Relaxed structures: SnSb2P2I2

In SnSb2P2I2, every Sn atom was replaced by Ge or Pb. Each began in the structure of SnSb2P2I2, and the atoms and the lattice relaxed within its symmetry.

SnSb2P2I2 (R3m), unstable to distortion according to a learned potential, relaxed in PBE (VASP):
{"group": "R3m", "cell": {"a": 3.944, "c": 45.235}, "sites": [["I", "3a", 0, 0, 0.29], ["I", "3a", 0, 0, 0.8549], ["P", "3a", 0, 0, 0.1253], ["P", "3a", 0, 0, 0.7125], ["Sb", "3a", 0, 0, 0.4285], ["Sb", "3a", 0, 0, 0.5716], ["Sn", "3a", 0, 0, 0.0173]]}

GeSb2P2I2 (R3m), held on the lattice of SnSb2P2I2, relaxed in PBE (VASP):
{"group": "R3m", "cell": {"a": 3.943, "c": 45.238}, "sites": [["Ge", "3a", 0, 0, 0.0178], ["I", "3a", 0, 0, 0.2925], ["I", "3a", 0, 0, 0.8581], ["P", "3a", 0, 0, 0.123], ["P", "3a", 0, 0, 0.7076], ["Sb", "3a", 0, 0, 0.4262], ["Sb", "3a", 0, 0, 0.5748]]}
